Relaxed structures from a DFT study of interstitial Ni in Pb2ZrTiO6 (R3m)

They can include metastable forms and reference structures, such as a clean host or a free molecule. Learned potentials proposed many of the starting structures, and made any amorphous part.

A periodic cell (36 O, 12 Pb, 6 Ti and 6 Zr atoms), relaxed in HSE06:
60
Lattice="5.7339 -6.621 -4.7477 -2.867 8.2762 -4.7477 5.7339 6.621 4.7477" pbc="T T T"
O 4.238 2.446 -7.631
Ti 2.87 1.66 -6.239
O 5.68 -1.659 -5.331
O 4.297 0.836 -5.325
O 2.885 3.299 -5.327
O 1.433 5.806 -5.326
O 4.319 5.78 -5.317
O 7.161 5.791 -5.318
Pb 2.934 -1.655 -4.75
Pb 5.702 3.338 -4.745
Zr 5.767 0.004 -3.866
Zr 2.845 4.972 -3.88
Zr 8.588 4.976 -3.867
O 4.209 -0.87 -2.883
O 7.227 -0.905 -2.865
O 5.691 1.743 -2.865
O 1.336 4.08 -2.87
O 4.341 4.055 -2.89
O 7.065 4.093 -2.869
O 2.905 6.716 -2.886
O 8.653 6.714 -2.874
O 1.535 9.045 -2.855
O 7.261 9.027 -2.872
O 4.247 9.053 -2.88
Pb 5.836 -3.278 -2.418
Pb 2.994 1.721 -2.431
Pb 8.712 1.662 -2.429
Pb -0.046 6.63 -2.421
Pb 5.693 6.668 -2.411
Ti 8.646 -1.654 -1.492
Ti 2.896 -1.632 -1.487
Ti 0.047 3.311 -1.491
Ti 5.788 3.318 -1.489
Ti 2.85 8.291 -1.489
O 2.853 -0.013 -0.565
O 8.57 -0.001 -0.584
O 1.406 2.476 -0.56
O 4.294 2.484 -0.583
O 7.146 2.498 -0.557
O 10.034 2.481 -0.581
O 5.685 4.958 -0.573
O 1.451 7.437 -0.567
O 4.3 7.448 -0.582
O 7.179 7.44 -0.568
O 2.898 9.923 -0.573
O 4.319 12.398 -0.574
Pb 0.086 0.021 -0.005
Pb 5.824 -0.007 -0.006
Pb 2.928 4.987 -0.015
Pb 5.685 9.939 -0.009
Zr 8.651 1.649 0.875
Zr 2.924 1.663 0.886
Zr 5.77 6.621 0.878
O 2.861 3.408 1.88
O 8.582 3.396 1.865
O 7.224 5.707 1.887
O 4.2 5.762 1.868
O 5.681 8.373 1.866
O 4.364 10.708 1.86
Pb 5.871 3.339 2.313

A periodic cell (36 O, 12 Pb, 6 Ti and 6 Zr atoms), relaxed in DD-RSH-CAM:
60
Lattice="5.7339 -6.621 -4.7477 -2.867 8.2762 -4.7477 5.7339 6.621 4.7477" pbc="T T T"
O 4.24 2.44 -7.64
Ti 2.863 1.666 -6.236
O 5.697 -1.659 -5.339
O 4.292 0.836 -5.337
O 2.892 3.305 -5.339
O 1.435 5.806 -5.332
O 4.315 5.795 -5.333
O 7.16 5.803 -5.325
Pb 2.924 -1.654 -4.731
Pb 5.692 3.342 -4.728
Pb 2.952 8.275 -4.733
Zr 5.758 0.01 -3.863
Zr 2.844 4.973 -3.87
Zr 8.579 4.979 -3.865
O 4.209 -0.874 -2.889
O 7.232 -0.891 -2.88
O 5.689 1.753 -2.878
O 1.339 4.08 -2.873
O 4.35 4.068 -2.899
O 7.063 4.087 -2.875
O 2.899 6.719 -2.893
O 8.644 6.721 -2.883
O 4.248 9.049 -2.892
O 7.267 9.034 -2.881
O 1.54 9.05 -2.868
Pb 5.833 -3.276 -2.399
Pb 2.976 1.721 -2.406
Pb 8.696 1.67 -2.401
Pb -0.055 6.629 -2.393
Pb 5.686 6.663 -2.385
Ti 8.643 -1.651 -1.495
Ti 2.902 -1.632 -1.486
Ti 0.04 3.316 -1.496
Ti 5.78 3.322 -1.487
Ti 2.848 8.288 -1.491
O 2.862 -0.008 -0.579
O 8.585 -0.001 -0.595
O 1.406 2.486 -0.575
O 4.292 2.491 -0.589
O 7.146 2.498 -0.572
O 10.035 2.486 -0.591
O 5.7 4.961 -0.581
O 1.447 7.448 -0.575
O 7.175 7.45 -0.579
O 4.294 7.451 -0.591
O 2.904 9.922 -0.585
O 4.32 12.413 -0.583
Pb 0.088 0.027 0.016
Pb 2.921 4.987 0.013
Pb 5.685 9.941 0.013
Zr 2.922 1.664 0.891
Zr 8.65 1.655 0.881
Zr 5.769 6.624 0.884
O 4.363 10.715 1.848
O 2.855 3.411 1.868
O 8.576 3.402 1.858
O 7.235 5.718 1.877
O 4.206 5.759 1.863
O 5.678 8.374 1.862
Pb 5.862 3.334 2.347

A periodic cell (1 Ni, 36 O, 12 Pb, 6 Ti and 6 Zr atoms, charge +4), relaxed in HSE06:
61
Lattice="5.7339 -6.621 -4.7477 -2.867 8.2762 -4.7477 5.7339 6.621 4.7477" pbc="T T T"
O 3.016 0.107 -7.637
O 1.625 2.521 -7.614
O 4.345 2.459 -7.633
Ti 2.833 1.717 -6.255
O 4.375 0.88 -5.37
O 5.89 -1.636 -5.307
O 3.037 3.358 -5.34
O 1.408 5.732 -5.317
O 7.164 5.741 -5.308
O 4.347 5.947 -5.258
Pb 5.574 3.279 -4.935
Pb -2.555 8.225 -4.675
Zr 5.544 -0.06 -3.962
Zr 8.647 4.95 -3.908
Zr 2.84 5.015 -3.883
O 4.356 8.922 -2.978
O 7.292 -0.56 -2.856
O 5.639 1.745 -2.906
O 7.301 3.768 -2.936
O 1.48 3.933 -2.867
O 4.492 4.194 -2.891
O -1.164 4.285 -2.927
O 4.236 -0.946 -2.842
O 2.856 6.707 -2.804
O 1.602 9.171 -2.829
Pb 7.807 1.639 -2.696
Pb -0.184 6.649 -2.579
Pb 5.516 6.771 -2.622
Pb 5.636 -3.349 -2.455
Pb 2.785 1.697 -2.449
Ti 0.12 3.392 -1.564
Ti 8.645 -1.733 -1.481
Ti 2.896 -1.586 -1.526
Ti 5.586 3.389 -1.531
Ti 2.886 8.352 -1.501
O 8.842 0.069 -0.671
O 7.137 2.344 -0.682
O 10.085 2.418 -0.724
O 4.386 7.436 -0.661
O 1.457 2.495 -0.582
O 4.297 2.545 -0.585
O 5.887 4.929 -0.558
O 3.156 10.004 -0.643
O 4.32 12.485 -0.598
O 2.891 -0.002 -0.531
O 7.267 7.542 -0.523
O 1.628 7.7 -0.283
Pb 5.67 10.042 -0.151
Pb 8.447 4.864 -0.11
Pb 2.754 5.194 -0.064
Pb 5.691 0.055 -0.043
Zr 5.824 6.641 0.707
Zr 8.658 1.652 0.8
Zr 2.941 1.784 0.889
O 8.57 3.381 1.804
O 7.301 5.776 1.824
O 2.845 3.574 1.854
O 5.624 8.321 1.923
O 4.308 5.958 1.957
Pb 5.85 3.401 2.299
Ni 4.309 7.527 2.954

A periodic cell (1 Ni, 36 O, 12 Pb, 6 Ti and 6 Zr atoms), relaxed in HSE06:
61
Lattice="5.7339 -6.621 -4.7477 -2.867 8.2762 -4.7477 5.7339 6.621 4.7477" pbc="T T T"
O 4.248 2.227 -7.694
Ti 2.872 1.665 -6.243
O 5.74 -1.788 -5.306
O 4.277 0.783 -5.315
O 2.898 3.288 -5.346
O 4.13 5.897 -5.309
O 6.963 5.719 -5.158
O 1.346 5.771 -5.236
Pb 5.899 3.391 -4.888
Pb 0.122 3.138 -4.777
Pb 3.001 8.143 -4.842
Zr 5.647 0.025 -3.858
Zr 2.917 4.896 -3.905
Zr 8.685 4.902 -3.906
O 7.174 -0.988 -2.967
O 7.186 3.897 -2.969
O 1.413 3.953 -2.871
O 4.465 4.115 -2.864
O 1.398 8.902 -2.868
O 7.261 8.975 -2.903
O 4.174 9.056 -2.887
O 4.253 -0.978 -2.807
O 2.833 6.643 -2.839
O 8.492 6.578 -2.825
O 5.764 1.669 -2.737
Pb 2.509 1.479 -2.572
Pb 5.975 6.578 -2.605
Pb 5.88 -3.151 -2.545
Pb 8.437 1.676 -2.499
Pb -0.005 6.854 -2.541
Pb 3.293 11.382 -2.476
Ti 2.91 8.232 -1.556
Ti 2.958 -1.69 -1.498
Ti 8.625 -1.717 -1.527
Ti -0.07 3.26 -1.527
Ti 5.712 3.298 -1.523
O 6.128 5.08 -0.826
O 2.813 -0.031 -0.608
O 8.435 -0.039 -0.57
O 1.392 2.386 -0.571
O 10.039 2.38 -0.597
O 7.196 2.533 -0.559
Pb 2.447 5.152 -0.564
O 1.421 7.382 -0.562
O 4.229 7.388 -0.555
O 2.816 9.869 -0.619
O 4.249 12.447 -0.57
O 7.17 7.553 -0.549
O 4.374 2.668 -0.374
Pb 0.111 -0.059 -0.087
Pb 8.5 4.908 -0.123
Zr 2.887 1.649 0.821
Zr 8.687 1.584 0.809
Zr 5.629 6.428 0.76
Ni 4.146 4.065 1.004
O 7.269 5.746 1.772
O 5.831 8.232 1.823
O 8.531 3.327 1.891
O 4.394 10.564 1.857
O 4.221 5.67 2.014
O 2.65 3.199 2.122

A periodic cell (1 Ni, 36 O, 12 Pb, 6 Ti and 6 Zr atoms, charge +4), relaxed in DD-RSH-CAM:
61
Lattice="5.7339 -6.621 -4.7477 -2.867 8.2762 -4.7477 5.7339 6.621 4.7477" pbc="T T T"
O 3.024 0.095 -7.64
O 4.346 2.465 -7.622
Ti 2.842 1.707 -6.261
O 4.362 0.873 -5.376
O 5.882 -1.634 -5.301
O 3.019 3.346 -5.337
O 1.416 5.734 -5.321
O 7.181 5.752 -5.316
O 4.363 5.94 -5.264
Pb 5.564 3.283 -4.917
Pb -2.551 8.226 -4.676
Zr 5.495 -0.071 -3.971
Zr 8.671 4.947 -3.912
Zr 2.849 5.021 -3.857
O 7.34 3.71 -2.993
O 4.361 8.918 -2.993
O 7.278 -0.511 -2.857
O 5.57 1.745 -2.919
O 1.48 3.958 -2.852
O 4.5 4.205 -2.883
O -1.151 4.284 -2.932
O 7.354 9.123 -2.874
O 4.22 -0.967 -2.849
O 2.838 6.722 -2.81
O 1.611 9.191 -2.822
Pb 7.725 1.614 -2.712
Pb -0.197 6.634 -2.575
Pb 5.559 6.789 -2.592
Pb 5.647 -3.358 -2.414
Pb 2.754 1.686 -2.418
Ti 0.11 3.384 -1.55
Ti 8.665 -1.726 -1.465
Ti 2.901 -1.589 -1.518
Ti 5.556 3.383 -1.523
Ti 2.919 8.371 -1.502
O 8.836 0.078 -0.7
O 7.128 2.328 -0.731
O 10.084 2.426 -0.737
O 4.396 7.444 -0.681
O 3.195 10.017 -0.674
O 1.445 2.488 -0.579
O 4.276 2.575 -0.57
O 5.893 4.918 -0.565
O 7.256 7.531 -0.558
O 4.338 12.482 -0.598
O 2.904 -0.007 -0.539
O 1.68 7.756 -0.222
Pb 8.435 4.847 -0.095
Pb 5.707 10.029 -0.118
Pb 5.685 0.026 -0.008
Pb 2.761 5.199 -0.036
Zr 5.83 6.636 0.716
Zr 8.68 1.639 0.791
Zr 2.935 1.796 0.911
O 8.556 3.372 1.778
O 7.302 5.775 1.824
O 2.831 3.59 1.86
O 4.283 5.982 1.913
O 5.635 8.327 1.902
Pb 5.866 3.388 2.313
Ni 4.31 7.539 2.934

A periodic cell (1 Ni, 36 O, 12 Pb, 6 Ti and 6 Zr atoms), relaxed in DD-RSH-CAM:
61
Lattice="5.7339 -6.621 -4.7477 -2.867 8.2762 -4.7477 5.7339 6.621 4.7477" pbc="T T T"
O 4.248 2.244 -7.697
Ti 2.876 1.671 -6.244
O 2.896 3.297 -5.361
O 5.708 -1.799 -5.309
O 4.281 0.797 -5.329
O 1.361 5.782 -5.26
O 4.136 5.89 -5.318
O 6.953 5.706 -5.16
Pb 5.914 3.388 -4.881
Pb 0.116 3.122 -4.758
Pb 3.005 8.124 -4.818
Zr 2.917 4.883 -3.892
Zr 8.697 4.897 -3.897
Zr 5.629 0.031 -3.842
O 7.164 -0.969 -2.981
O 7.187 3.901 -2.979
O 1.399 3.936 -2.903
O 4.462 4.115 -2.863
O 2.825 6.652 -2.86
O 1.395 8.917 -2.864
O 4.171 9.05 -2.891
O 7.267 8.981 -2.915
O 4.238 -0.963 -2.804
O 8.498 6.586 -2.842
O 5.77 1.682 -2.74
Pb 2.47 1.469 -2.56
Pb 5.999 6.588 -2.597
Pb 5.865 -3.17 -2.507
Pb 8.422 1.66 -2.478
Pb 0.01 6.857 -2.512
Pb 3.318 11.367 -2.449
Ti 2.911 8.223 -1.551
Ti 2.958 -1.685 -1.494
Ti 8.611 -1.731 -1.508
Ti -0.085 3.261 -1.517
Ti 5.725 3.31 -1.534
O 6.16 5.084 -0.856
O 2.805 -0.022 -0.611
O 8.439 -0.048 -0.576
O 1.391 2.392 -0.583
O 10.035 2.373 -0.594
O 7.202 2.535 -0.574
O 1.419 7.389 -0.572
O 4.227 7.377 -0.56
O 7.177 7.555 -0.57
O 2.816 9.847 -0.603
O 4.262 12.455 -0.562
Pb 2.426 5.161 -0.55
O 4.39 2.726 -0.342
Pb 0.119 -0.067 -0.07
Pb 8.501 4.895 -0.108
Zr 5.621 6.414 0.749
Zr 8.686 1.581 0.812
Zr 2.877 1.651 0.839
Ni 4.231 4.118 0.941
O 7.261 5.746 1.76
O 5.816 8.215 1.823
O 8.53 3.334 1.88
O 4.393 10.557 1.86
O 4.209 5.616 2.017
O 2.635 3.208 2.114

A periodic cell (1 Ni, 36 O, 12 Pb, 6 Ti and 6 Zr atoms, charge +3, atomic moments summing to 0.9 μB), relaxed in r2SCAN:
61
Lattice="5.7339 -6.621 -4.7477 -2.867 8.2762 -4.7477 5.7339 6.621 4.7477" pbc="T T T"
O 3.009 0.1 -7.587
O 4.34 2.417 -7.567
Ti 2.83 1.668 -6.219
O 5.799 -1.69 -5.266
O 4.358 0.836 -5.29
O 3.026 3.313 -5.292
O 1.4 5.696 -5.286
O 7.176 5.72 -5.278
O 4.36 5.837 -5.2
Pb 5.531 3.305 -4.9
Pb -2.51 8.153 -4.626
Zr 5.65 -0.068 -3.87
Zr 2.815 4.967 -3.876
Zr 8.562 4.963 -3.883
O 5.808 1.742 -2.894
O 1.404 3.919 -2.854
O 4.325 8.912 -2.886
O 7.291 -0.852 -2.838
Pb 8.08 1.864 -2.793
O 7.172 4.021 -2.765
O 4.409 4.078 -2.835
O 2.905 6.653 -2.787
O 1.587 9.065 -2.839
O 7.333 9.101 -2.797
O 4.245 -0.881 -2.744
Pb 5.512 6.712 -2.604
Pb 5.568 -3.394 -2.487
Pb 2.775 1.659 -2.451
Pb -0.085 6.698 -2.456
Ti 0.052 3.37 -1.552
Ti 2.878 -1.657 -1.533
Ti 8.549 -1.726 -1.517
Ti 5.654 3.336 -1.502
Ti 2.841 8.27 -1.513
O 8.808 -0.007 -0.573
O 4.362 2.348 -0.577
O 10.129 2.338 -0.595
O 7.171 2.408 -0.566
O 4.349 7.403 -0.576
O 2.79 -0.046 -0.489
O 1.504 2.522 -0.523
O 5.765 4.879 -0.465
O 1.523 7.429 -0.466
O 7.255 7.45 -0.47
O 2.994 9.877 -0.489
O 4.309 12.395 -0.547
Pb 5.694 0.098 -0.094
Pb 8.47 4.902 -0.108
Pb 2.71 5.084 -0.115
Pb 5.574 10.032 -0.14
Zr 5.782 6.593 0.74
Zr 8.608 1.635 0.841
Zr 2.924 1.737 0.873
O 8.705 3.376 1.863
O 3.004 3.472 1.898
O 7.285 5.677 1.857
O 4.455 10.733 1.89
O 5.702 8.224 2.048
O 4.34 5.856 2.06
Pb 5.685 3.416 2.319
Ni 4.403 7.398 3.113

A periodic cell (1 Ni, 36 O, 12 Pb, 6 Ti and 6 Zr atoms, charge +1, atomic moments summing to 1 μB), relaxed in r2SCAN:
61
Lattice="5.7339 -6.621 -4.7477 -2.867 8.2762 -4.7477 5.7339 6.621 4.7477" pbc="T T T"
O 4.249 2.336 -7.613
Ti 2.848 1.625 -6.293
O 5.696 -1.655 -5.301
O 4.248 0.802 -5.258
O 2.933 3.307 -5.311
O 1.368 5.699 -5.275
O 4.228 5.901 -5.283
O 7.074 5.768 -5.225
Pb 3.013 -1.603 -4.864
Pb 0.014 3.432 -4.808
Pb 5.412 3.076 -4.742
Zr 5.787 -0.054 -3.858
Zr 8.576 4.934 -3.918
Zr 2.863 5.006 -3.861
O 7.321 -0.852 -2.859
O 8.49 6.697 -2.858
O 4.264 8.958 -2.852
O 4.275 -0.963 -2.833
O 5.683 1.706 -2.808
O 1.375 4.04 -2.848
O 7.134 4.04 -2.764
O 4.375 4.123 -2.814
O 2.74 6.724 -2.844
O 1.497 9.092 -2.818
O 7.298 9.103 -2.85
Pb 8.583 1.736 -2.466
Pb 5.829 6.575 -2.494
Pb 5.757 -3.329 -2.439
Pb 2.853 1.713 -2.437
Pb 0.062 6.661 -2.448
Ni 1.37 10.73 -1.634
Ti 2.921 -1.632 -1.492
Ti 8.588 -1.635 -1.493
Ti -0.018 3.32 -1.508
Ti 5.751 3.318 -1.512
Ti 2.893 8.252 -1.509
O 2.912 -0.002 -0.554
O 8.648 0.012 -0.564
O 9.965 2.564 -0.57
O 1.401 7.447 -0.553
O 7.13 7.472 -0.585
O 4.273 12.473 -0.581
O 1.371 2.43 -0.547
O 7.084 2.405 -0.483
O 4.251 2.525 -0.544
O 5.743 4.931 -0.504
O 4.222 7.345 -0.529
O 2.863 9.884 -0.524
Pb 5.802 0.07 -0.063
Pb 2.991 5.02 -0.07
Zr 2.839 1.654 0.827
Zr 8.644 1.622 0.868
Zr 5.741 6.708 0.857
O 8.565 3.397 1.878
Pb 6.136 3.639 1.876
O 4.294 5.657 1.889
O 7.28 5.797 1.88
O 5.665 8.396 1.909
O 4.392 10.744 1.863
O 2.788 3.351 1.98
Pb 5.786 6.566 4.661
